Computed properties of TlMgGaI2Br4 (C2)

This crystal was built from TlCdInBr6 (P312) by replacing 33.3% of the Br by I in an ordered pattern, then replacing Cd by Mg, then replacing In by Ga.

We optimised the atoms and lattice with plane-wave r2SCAN in our DFT code, keeping the symmetry. We then ran the hybrid HSE06 (our DFT code) on the result. For comparison we relaxed it with PBEsol (our DFT code).

Computing times, on virtual CPUs of a shared AMD EPYC server
Method | k-points | One run
r2SCAN (our DFT code) | 4×4×3 | 66 s on 1 CPU
PBEsol (our DFT code) | 4×4×3 | 36 s on 1 CPU
MS2 (GPAW) | 4×4×3 | not given
TASK (VASP) | 4×4×3 | not given
HSE06 (our DFT code) | 2×2×2 | 41 s on 1 CPU
DD-r2SCANH (VASP) | 2×2×2 | not given
One run is the wall time to compute the 9-atom cell from scratch, at fixed geometry with those k-points, plus any analysis of its bands, orbitals and charges, which differs between methods. One run of DD-r2SCANH (VASP) leaves out the run for its permittivity.

Spin-orbit coupling is left out of the properties listed below, though the crystal holds I and Tl. The formation energy's elemental references include the Br2 molecule and the I2 molecule.

The crystal is monoclinic, C2 (No. 5), with a = 7.038 Å, b = 11.893 Å, c = 7.462 Å, β = 93.9°. Its sites are Br 4c (0.154, 0.4883, 0.692), 4c (0.194, 0.1831, 0.689); I 4c (0.287, 0.3171, 0.263); Mg 2b (0, 0.6580, 1/2); Ga 2b (0, 0.3296, 1/2); Tl 2a (0, 0.0354, 0).

At 0 K, r2SCAN finds no imaginary vibration at the zone centre, though the machine-learned potential PET-OMAD-S+D3(BJ) finds a vibration that is very soft or unstable.

Method | Band gap (eV) | Formation energy (eV/atom) | Volume per atom (Å³) | Bulk modulus (GPa)
r2SCAN | 2.25 | −1.157 | 34.62 | n/a
HSE06 | 2.76 | n/a | n/a | n/a
PBEsol | 1.73 | −1.038 | 33.33 | 18

In r2SCAN the gap is nearly direct; the valence edge is mainly Br p and I p; the conduction edge is mainly Ga s and Br p. The hybrid DD-r2SCANH in the program VASP disagrees on the band gap, giving 3.75 eV. Local-orbital LDA in the program SIESTA disagrees on the volume per atom, giving 30.82 Å³. TASK in the program GPAW has no result, as it didn't converge within the allowed steps.